Cs4TiVF10 (C2/m)

This crystal was modelled from Rb2TiF5 (C2/m) by replacing 50% of the Ti by V in an ordered pattern, then replacing Rb by Cs.

Quantum ESPRESSO relaxed the cell in PBEsol, with GBRV 1.5 ultrasoft PBEsol pseudopotentials, cutoffs of 45 Ry for the orbitals and 360 Ry for the density, and Gaussian smearing of 0.02 eV. A copy was also relaxed with the machine-learned potential MACE-MPA-0.

Computing times, on virtual CPUs of a shared Intel Xeon server
Method | k-points | One run
PBEsol (Quantum ESPRESSO) | 4×4×4 | 12 min on 16 CPUs
r2SCAN (VASP) | 4×4×4 | not given
HSE06 (VASP) | 2×2×2 | not given
MACE-MPA-0 | n/a | under 1 s on 1 CPU
One run is the wall time to compute the 16-atom cell from scratch, at fixed geometry with those k-points, plus any analysis of its bands, orbitals and charges, which differs between methods.

PBEsol often misses the gap of magnetic compounds like this one. The spins were started parallel, and another order may lie lower.

data_Cs4TiVF10
_symmetry_space_group_name_H-M 'C2/m'
_symmetry_Int_Tables_number 12
_cell_length_a 7.811
_cell_length_b 12.085
_cell_length_c 7.808
_cell_angle_alpha 90
_cell_angle_beta 118.35
_cell_angle_gamma 90
loop_
_atom_site_label
_atom_site_fract_x
_atom_site_fract_y
_atom_site_fract_z
F1 0.2534 0 0.2525
F2 0.3976 0.3847 0.1048
F3 0.1012 0.3859 0.4007
V1 0 0 0
Ti1 0 0.5 0.5
Cs1 0 0.3272 0
Cs2 0 0.1666 0.5

Cs has 6 F at 2.86 to 2.97 Å; Ti has 6 F at 1.93 to 1.98 Å; V has 6 F at 1.97 to 2.02 Å.

Property | PBEsol | MACE-MPA-0
Formation energy (eV/atom) | −3.005 | n/a
Spin moment per atom (μB) | 0.19 | n/a
Volume per atom (Å³) | 20.27 | 21.91
Bulk modulus (GPa) | n/a | 26

It has no band gap in PBEsol. PBEsol+DMFT in the program w2dynamics has no result, as it moved more charge than its fixed density allows.

At 0 K, MACE-MPA-0 finds no imaginary vibration at the zone centre.